Relaxed structures: TiAu2

In TiAu2, one Ti atom in 9 was replaced by V, Zr or Nb. All runs used one cell of 27 atoms, in which the atoms and the lattice relaxed.

V substituting for Ti in TiAu2 (I4/mmm), 1 in 9, spin-polarized, relaxed in PBEsol (Quantum ESPRESSO):
{"group": "I4/mmm", "cell": {"a": 10.22, "c": 8.458}, "sites": [["Au", "4e", 0, 0, 0.3347], ["Au", "16m", 0.1673, 0.1673, 0.1649], ["Au", "16n", 0, 0.3337, 0.3356], ["Ti", "8h", 0.1664, 0.1664, 0.5], ["Ti", "8i", 0, 0.3306, 0], ["V", "2a", 0, 0, 0]]}

Zr substituting for Ti in TiAu2 (I4/mmm), 1 in 9, spin-polarized, relaxed in PBEsol (Quantum ESPRESSO):
{"group": "I4/mmm", "cell": {"a": 10.287, "c": 8.488}, "sites": [["Au", "4e", 0, 0, 0.337], ["Au", "16m", 0.1682, 0.1682, 0.1659], ["Au", "16n", 0, 0.3326, 0.3345], ["Ti", "8h", "1/6", "1/6", 0.5], ["Ti", "8i", 0, 0.3361, 0], ["Zr", "2a", 0, 0, 0]]}

Nb substituting for Ti in TiAu2 (I4/mmm), 1 in 9, spin-polarized, relaxed in PBEsol (Quantum ESPRESSO):
{"group": "I4/mmm", "cell": {"a": 10.248, "c": 8.478}, "sites": [["Au", "4e", 0, 0, 0.3345], ["Au", "16m", 0.1679, 0.1679, 0.1666], ["Au", "16n", 0, 0.3346, 0.3357], ["Nb", "2a", 0, 0, 0], ["Ti", "8h", 0.1661, 0.1661, 0.5], ["Ti", "8i", 0, 0.3317, 0]]}
